Relaxed structures: AuCu2Zn

In AuCu2Zn, every Zn atom was replaced by Al or Ag. Each began in the structure of AuCu2Zn, and the atoms and the lattice relaxed within its symmetry.

AuCu2Al (Pmmm), unstable to distortion according to a learned potential, relaxed in r2SCAN:
{"group": "Pmmm", "cell": {"a": 2.998, "b": 3.332, "c": 5.492}, "sites": [["Al", "1h", 0.5, 0.5, 0.5], ["Au", "1f", 0.5, 0.5, 0], ["Cu", "2q", 0, 0, 0.2679]]}

AuCu2Al (Pmmm), unstable to distortion according to a learned potential, relaxed in PBEsol:
{"group": "Pmmm", "cell": {"a": 2.997, "b": 3.323, "c": 5.442}, "sites": [["Al", "1h", 0.5, 0.5, 0.5], ["Au", "1f", 0.5, 0.5, 0], ["Cu", "2q", 0, 0, 0.2664]]}

AuCu2Ag (Pmmm), relaxed in r2SCAN:
{"group": "Pmmm", "cell": {"a": 2.833, "b": 3.599, "c": 5.674}, "sites": [["Ag", "1h", 0.5, 0.5, 0.5], ["Au", "1f", 0.5, 0.5, 0], ["Cu", "2q", 0, 0, 0.248]]}

AuCu2Ag (Pmmm), relaxed in PBEsol:
{"group": "Pmmm", "cell": {"a": 2.807, "b": 3.58, "c": 5.623}, "sites": [["Ag", "1h", 0.5, 0.5, 0.5], ["Au", "1f", 0.5, 0.5, 0], ["Cu", "2q", 0, 0, 0.2487]]}

AuCu2Al (Pmmm), held on the lattice of AuCu2Zn, relaxed in r2SCAN:
{"group": "Pmmm", "cell": {"a": 2.799, "b": 3.48, "c": 5.561}, "sites": [["Al", "1h", 0.5, 0.5, 0.5], ["Au", "1f", 0.5, 0.5, 0], ["Cu", "2q", 0, 0, 0.2708]]}

AuCu2Al (Pmmm), held on the lattice of AuCu2Zn, relaxed in PBEsol:
{"group": "Pmmm", "cell": {"a": 2.764, "b": 3.502, "c": 5.503}, "sites": [["Al", "1h", 0.5, 0.5, 0.5], ["Au", "1f", 0.5, 0.5, 0], ["Cu", "2q", 0, 0, 0.269]]}
